Ba4Ni3F14 (P-62m)

The starting structure is that of Sr4Zn3F14 (P-62m), with Zn replaced by Ni, and Sr replaced by Ba.

VASP relaxed the atoms and the lattice in PBE+U, with PBE PAW potentials (F, Ni_pv, Ba_sv_GW), a 520 eV cutoff, Gaussian smearing of 0.05 eV, U = 6.2 eV on Ni d and 4×4×3 k-points along the computed cell's own vectors. r2SCAN was run once at that geometry, with no U, from the same starting spins. The spins are collinear and spin–orbit coupling is left out, so no moment has an orbital part. An atom's moment is the part within a sphere round it, so the atoms' moments needn't add up to the cell's. In a test, such moments on V to Ni lay typically 0.2 to 0.4 μB from measured ordered moments. In a test, a search of spin orders like the one below ended with antiparallel spins for three in four known antiferromagnets, and with parallel ones for seven in eight ferromagnets.

Computing times, on virtual CPUs of a shared server
Method | k-points | Work | Runs | Total CPU time
PBE+U (VASP) | 4×4×3 | 1 cell of 21 atoms, relaxed | 4 | 2.2 h
r2SCAN (VASP) | 4×4×3 | 1 cell of 21 atoms, fixed geometry | 1 | 2.4 h
A total includes any relaxation, mostly from another method's geometry, and further runs for band edges, spin states, other properties or references, whose cells and meshes can differ.

The PBE+U formation energy is against the pure elements, each relaxed by the same method but with no U on Ni. It includes the fitted corrections of Wang et al. (2021) that the Materials Project uses: −0.462 eV for each F and −2.541 eV for each Ni. In a test on known compounds, such values lay typically 0.05 eV per atom from measured enthalpies, and over 0.18 in one case of ten. It doesn't show whether the crystal is stable against other compounds.

The crystal is hexagonal (P-62m). Its 21-atom cell in POSCAR format:
Ba4Ni3F14
1.0
7.0632 0 0
-3.5316 6.1169 0
0 0 7.6234
F Ni Ba
14 3 4
Direct
0.2477 0 0
0 0.5953 0.7462
0.4047 0.4047 0.7462
0.6667 0.3333 0
0.3333 0.6667 0
0.5953 0 0.7462
0.7523 0.7523 0
0.7358 0.7358 0.5
0 0.2642 0.5
0.2642 0 0.5
0.5953 0 0.2538
0 0.5953 0.2538
0.4047 0.4047 0.2538
0 0.2477 0
0.5275 0 0
0.4725 0.4725 0
0 0.5275 0
0.3333 0.6667 0.5
0.6667 0.3333 0.5
0 0 0.2571
0 0 0.7429

Spin moments in μB, in the same order of atoms:
PBE+U: 0.03 −0.02 0.02 0.02 0.02 0.02 0.03 0.00 0.00 0.00 0.02 −0.02 0.02 −0.02 1.84 1.84 −1.84 0.00 0.00 0.00 0.00
r2SCAN: 0.05 −0.03 0.03 0.03 0.03 0.03 0.05 0.00 0.00 0.00 0.03 −0.03 0.03 −0.04 1.76 1.76 −1.76 0.00 0.00 0.00 0.00

Net spin moment of the 21-atom cell: PBE+U gives 2.00 μB, r2SCAN gives 2.00 μB
Formation energy: PBE+U gives −3.385 eV/atom
Volume: PBE+U gives 15.68 Å³ per atom

In PBE+U the state given has antiparallel spins that don't cancel, and a gap at the computed k-points. Its spins started with sizes of 3 μB on Ni. The crystal was first relaxed from a start with parallel spins, and one other pattern of signs was then tried at that geometry. That lay 3 meV per atom of Ni below the first state, so it was relaxed in its turn and is the one given. The first had parallel spins, with a net moment of 6.00 μB for this cell. So small a difference leaves the true order open. The relaxation kept the symmetry of the atoms and their starting spins. Any distortions of under 0.02 Å were then averaged out.